Relaxed structures: Hf2Ti2C3N

In Hf2Ti2C3N, one Ti atom in 8 was replaced by Mn or Nb. All runs used one cell of 32 atoms, in which the atoms and the lattice relaxed.

Mn substituting for Ti in Hf2Ti2C3N (R-3m), 1 in 8, spin-polarized, relaxed in PBE (VASP):
{"group": "R3m", "cell": {"a": 6.347, "c": 30.596}, "sites": [["C", "3a", 0, 0, 0.2467], ["C", "3a", 0, 0, 0.4997], ["C", "3a", 0, 0, 0.7533], ["C", "9b", 0.0021, 0.501, 0.7538], ["C", "9b", 0.167, 0.334, 0.5802], ["C", "9b", 0.1688, 0.3375, 0.8325], ["Hf", "3a", 0, 0, 0.3795], ["Hf", "3a", 0, 0, 0.6211], ["Hf", "9b", 0.1668, 0.3336, 0.9547], ["Hf", "9b", 0.167, 0.334, 0.7126], ["Mn", "3a", 0, 0, 0.1272], ["N", "3a", 0, 0, 0.0003], ["N", "9b", 0.0009, 0.5005, 0.0003], ["Ti", "3a", 0, 0, 0.8718], ["Ti", "9b", 0.0005, 0.5003, 0.1278], ["Ti", "9b", 0.0031, 0.5016, 0.8715]]}

Nb substituting for Ti in Hf2Ti2C3N (R-3m), 1 in 8, relaxed in PBE (VASP):
{"group": "R3m", "cell": {"a": 6.368, "c": 30.835}, "sites": [["C", "3a", 0, 0, 0.2474], ["C", "3a", 0, 0, 0.5], ["C", "3a", 0, 0, 0.7527], ["C", "9b", 0.0017, 0.5009, 0.2475], ["C", "9b", 0.1669, 0.3338, 0.086], ["C", "9b", 0.1679, 0.3359, 0.8328], ["Hf", "3a", 0, 0, 0.3787], ["Hf", "3a", 0, 0, 0.6216], ["Hf", "9b", 0.1667, 0.3335, 0.7121], ["Hf", "9b", 0.1671, 0.3343, 0.9551], ["N", "3a", 0, 0, 0], ["N", "9b", 0.0002, 0.5001, 0], ["Nb", "3a", 0, 0, 0.8718], ["Ti", "3a", 0, 0, 0.1279], ["Ti", "9b", 0.0018, 0.5009, 0.1274], ["Ti", "9b", 0.167, 0.3339, 0.2056]]}
